Relaxed structures: SrB2F8

In SrB2F8, every Sr atom was replaced by Ca, Ba or Pb. Each began in the structure of SrB2F8, and the atoms and the lattice relaxed within its symmetry.

SrB2F8 (P-3m1), unstable to distortion according to a learned potential, relaxed in rev-vdW-DF2 (VASP):
{"group": "P-3m1", "cell": {"a": 5.852, "c": 4.805}, "sites": [["B", "2d", "1/3", "2/3", 0.3792], ["F", "2d", "1/3", "2/3", 0.6668], ["F", "6i", 0.2017, 0.4033, 0.2738], ["Sr", "1a", 0, 0, 0]]}

SrB2F8 (P-3m1), unstable to distortion according to a learned potential, relaxed in LDA (SIESTA):
{"group": "P-3m1", "cell": {"a": 5.661, "c": 4.518}, "sites": [["B", "2d", "1/3", "2/3", 0.4092], ["F", "2d", "1/3", "2/3", 0.714], ["F", "6i", 0.1989, 0.3977, 0.2973], ["Sr", "1a", 0, 0, 0]]}

CaB2F8 (P-3m1), relaxed in rev-vdW-DF2 (VASP):
{"group": "P-3m1", "cell": {"a": 5.639, "c": 4.949}, "sites": [["B", "2d", "1/3", "2/3", 0.3457], ["Ca", "1a", 0, 0, 0], ["F", "2d", "1/3", "2/3", 0.6233], ["F", "6i", 0.1966, 0.3931, 0.2427]]}

CaB2F8 (P-3m1), relaxed in LDA (SIESTA):
{"group": "P-3m1", "cell": {"a": 5.481, "c": 4.456}, "sites": [["B", "2d", "1/3", "2/3", 0.3854], ["Ca", "1a", 0, 0, 0], ["F", "2d", "1/3", "2/3", 0.6926], ["F", "6i", 0.1941, 0.3882, 0.2724]]}

BaB2F8 (P-3m1), unstable to distortion according to a learned potential, relaxed in rev-vdW-DF2 (VASP):
{"group": "P-3m1", "cell": {"a": 6.045, "c": 4.822}, "sites": [["B", "2d", "1/3", "2/3", 0.407], ["Ba", "1a", 0, 0, 0], ["F", "2d", "1/3", "2/3", 0.6952], ["F", "6i", 0.206, 0.4121, 0.3023]]}

BaB2F8 (P-3m1), unstable to distortion according to a learned potential, relaxed in LDA (SIESTA):
{"group": "P-3m1", "cell": {"a": 5.858, "c": 4.576}, "sites": [["B", "2d", "1/3", "2/3", 0.4302], ["Ba", "1a", 0, 0, 0], ["F", "2d", "1/3", "2/3", 0.7327], ["F", "6i", 0.2036, 0.4072, 0.3197]]}

PbB2F8 (P-3m1), unstable to distortion according to a learned potential, relaxed in rev-vdW-DF2 (VASP):
{"group": "P-3m1", "cell": {"a": 5.912, "c": 4.799}, "sites": [["B", "2d", "1/3", "2/3", 0.388], ["F", "2d", "1/3", "2/3", 0.6757], ["F", "6i", 0.2028, 0.4055, 0.2826], ["Pb", "1a", 0, 0, 0]]}

PbB2F8 (P-3m1), unstable to distortion according to a learned potential, relaxed in LDA (SIESTA):
{"group": "P-3m1", "cell": {"a": 5.739, "c": 4.519}, "sites": [["B", "2d", "1/3", "2/3", 0.418], ["F", "2d", "1/3", "2/3", 0.7223], ["F", "6i", 0.2004, 0.4009, 0.3061], ["Pb", "1a", 0, 0, 0]]}

BaB2F8 (P-3m1), held on the lattice of SrB2F8, relaxed in r2SCAN+rVV10 (VASP):
{"group": "P-3m1", "cell": {"a": 5.799, "c": 4.658}, "sites": [["B", "2d", "1/3", "2/3", 0.4338], ["Ba", "1a", 0, 0, 0], ["F", "2d", "1/3", "2/3", 0.7316], ["F", "6i", 0.203, 0.4059, 0.3249]]}

BaB2F8 (P-3m1), held on the lattice of SrB2F8, relaxed in rev-vdW-DF2 (VASP):
{"group": "P-3m1", "cell": {"a": 5.852, "c": 4.805}, "sites": [["B", "2d", "1/3", "2/3", 0.4232], ["Ba", "1a", 0, 0, 0], ["F", "2d", "1/3", "2/3", 0.7132], ["F", "6i", 0.2029, 0.4057, 0.3169]]}

BaB2F8 (P-3m1), held on the lattice of SrB2F8, relaxed in LDA (SIESTA):
{"group": "P-3m1", "cell": {"a": 5.661, "c": 4.516}, "sites": [["B", "2d", "1/3", "2/3", 0.4449], ["Ba", "1a", 0, 0, 0], ["F", "2d", "1/3", "2/3", 0.7519], ["F", "6i", 0.2008, 0.4016, 0.3311]]}
